Relaxed structures: MoNi3Al2

In MoNi3Al2, a fraction x of the Ni atoms was replaced by Co. Every composition used one cell of 12 atoms with 6 of these sites, and the atoms and the lattice relaxed.

MoNi3Al2 (P4/mmm), relaxed in PBEsol (our DFT code):
{"group": "P4/mmm", "cell": {"a": 2.726, "c": 9.705}, "sites": [["Al", "2g", 0, 0, 0.3412], ["Mo", "1a", 0, 0, 0], ["Ni", "1d", 0.5, 0.5, 0.5], ["Ni", "2h", 0.5, 0.5, 0.1832]]}

MoNi3Al2 (P4/mmm), relaxed in optPBE-vdW (VASP):
{"group": "P4/mmm", "cell": {"a": 2.764, "c": 9.825}, "sites": [["Al", "2g", 0, 0, 0.3414], ["Mo", "1a", 0, 0, 0], ["Ni", "1d", 0.5, 0.5, 0.5], ["Ni", "2h", 0.5, 0.5, 0.1845]]}

MoNi3Al2 (P4/mmm), relaxed in HSE06 (our DFT code):
{"group": "P4/mmm", "cell": {"a": 2.722, "c": 9.73}, "sites": [["Al", "2g", 0, 0, 0.3412], ["Mo", "1a", 0, 0, 0], ["Ni", "1d", 0.5, 0.5, 0.5], ["Ni", "2h", 0.5, 0.5, 0.1861]]}

MoNi3Al2 (P4/mmm), relaxed in HSE12 (our DFT code):
{"group": "P4/mmm", "cell": {"a": 2.717, "c": 9.703}, "sites": [["Al", "2g", 0, 0, 0.3412], ["Mo", "1a", 0, 0, 0], ["Ni", "1d", 0.5, 0.5, 0.5], ["Ni", "2h", 0.5, 0.5, 0.1869]]}

MoCoNi2Al2 (I4/mmm), spin-polarized, relaxed in r2SCAN (our DFT code) (doubtful):
{"group": "I4/mmm", "cell": {"a": 3.95, "c": 18.679}, "sites": [["Al", "8g", 0, 0.5, 0.0795], ["Co", "4e", 0, 0, 0.3414], ["Mo", "4d", 0, 0.5, 0.25], ["Ni", "2a", 0, 0, 0], ["Ni", "2b", 0, 0, 0.5], ["Ni", "4e", 0, 0, 0.1547]]}

MoCo2NiAl2 (I4mm), spin-polarized, relaxed in optPBE-vdW (VASP):
{"group": "I4mm", "cell": {"a": 3.908, "c": 19.259}, "sites": [["Al", "4b", 0, 0.5, 0.17], ["Al", "4b", 0, 0.5, 0.329], ["Co", "2a", 0, 0, 0.0933], ["Co", "2a", 0, 0, 0.2496], ["Co", "2a", 0, 0, 0.591], ["Co", "2a", 0, 0, 0.9102], ["Mo", "4b", 0, 0.5, 0.0013], ["Ni", "2a", 0, 0, 0.4054], ["Ni", "2a", 0, 0, 0.7498]]}

MoCo2NiAl2 (I4mm), spin-polarized, relaxed in HSE06 (our DFT code) (doubtful):
{"group": "I4mm", "cell": {"a": 4.067, "c": 18.104}, "sites": [["Al", "4b", 0, 0.5, 0.1706], ["Al", "4b", 0, 0.5, 0.3309], ["Co", "2a", 0, 0, 0.0872], ["Co", "2a", 0, 0, 0.2505], ["Co", "2a", 0, 0, 0.588], ["Co", "2a", 0, 0, 0.9114], ["Mo", "4b", 0, 0.5, 0.0009], ["Ni", "2a", 0, 0, 0.4075], ["Ni", "2a", 0, 0, 0.7507]]}

MoCo2NiAl2 (I4mm), spin-polarized, relaxed in HSE12 (our DFT code) (doubtful):
{"group": "I4mm", "cell": {"a": 4.068, "c": 18.147}, "sites": [["Al", "4b", 0, 0.5, 0.171], ["Al", "4b", 0, 0.5, 0.331], ["Co", "2a", 0, 0, 0.0873], ["Co", "2a", 0, 0, 0.2509], ["Co", "2a", 0, 0, 0.5881], ["Co", "2a", 0, 0, 0.9107], ["Mo", "4b", 0, 0.5, 0.0003], ["Ni", "2a", 0, 0, 0.4076], ["Ni", "2a", 0, 0, 0.7508]]}

Mo2Co5NiAl4 (I4/mmm), relaxed in PBEsol (our DFT code):
{"group": "I4/mmm", "cell": {"a": 3.856, "c": 18.909}, "sites": [["Al", "8g", 0, 0.5, 0.0798], ["Co", "2b", 0, 0, 0.5], ["Co", "4e", 0, 0, 0.159], ["Co", "4e", 0, 0, 0.343], ["Mo", "4d", 0, 0.5, 0.25], ["Ni", "2a", 0, 0, 0]]}

MoCo3Al2 (P4/mmm), relaxed in optPBE-vdW (VASP):
{"group": "P4/mmm", "cell": {"a": 2.763, "c": 9.488}, "sites": [["Al", "2g", 0, 0, 0.3437], ["Co", "1d", 0.5, 0.5, 0.5], ["Co", "2h", 0.5, 0.5, 0.1866], ["Mo", "1a", 0, 0, 0]]}

MoCo3Al2 (P4/mmm), relaxed in HSE12 (our DFT code):
{"group": "P4/mmm", "cell": {"a": 2.711, "c": 9.316}, "sites": [["Al", "2g", 0, 0, 0.3449], ["Co", "1d", 0.5, 0.5, 0.5], ["Co", "2h", 0.5, 0.5, 0.1921], ["Mo", "1a", 0, 0, 0]]}
